Relaxed structures: InGaS2

One point defect at a time was put into InGaS2: In vacancy; Ga-on-In antisite. The perfect cell has 28 atoms. Its lattice was held, and the atoms relaxed.

A neutral In vacancy in InGaS2 (R3m), 28-atom cell, spin-polarized, relaxed in PBE+D3(BJ) (VASP):
{"group": "R3", "cell": {"a": 9.852, "c": 23.7}, "sites": [["Ga", "3a", 0, 0, 0.3505], ["Ga", "9b", 0.0526, 0.2391, 0.9502], ["Ga", "9b", 0.1403, 0.7102, 0.2829], ["In", "9b", 0.0546, 0.2525, 0.8389], ["In", "9b", 0.1372, 0.7303, 0.1714], ["S", "3a", 0, 0, 0.4532], ["S", "3a", 0, 0, 0.6598], ["S", "9b", 0.0391, 0.2102, 0.1231], ["S", "9b", 0.0517, 0.2525, 0.3321], ["S", "9b", 0.1447, 0.7169, 0.6609], ["S", "9b", 0.147, 0.718, 0.455]]}

A neutral Ga-on-In antisite in InGaS2 (R3m), 28-atom cell, relaxed in PBE+D3(BJ) (VASP):
{"group": "R3", "cell": {"a": 9.852, "c": 23.7}, "sites": [["Ga", "3a", 0, 0, 0.1756], ["Ga", "3a", 0, 0, 0.2807], ["Ga", "9b", 0.048, 0.2369, 0.9544], ["Ga", "9b", 0.143, 0.7135, 0.2879], ["In", "9b", 0.0517, 0.2383, 0.8437], ["In", "9b", 0.1424, 0.7134, 0.1772], ["S", "3a", 0, 0, 0.4559], ["S", "3a", 0, 0, 0.6649], ["S", "9b", 0.0448, 0.2245, 0.1277], ["S", "9b", 0.0463, 0.2345, 0.3283], ["S", "9b", 0.1433, 0.7151, 0.6648], ["S", "9b", 0.1454, 0.7189, 0.4557]]}
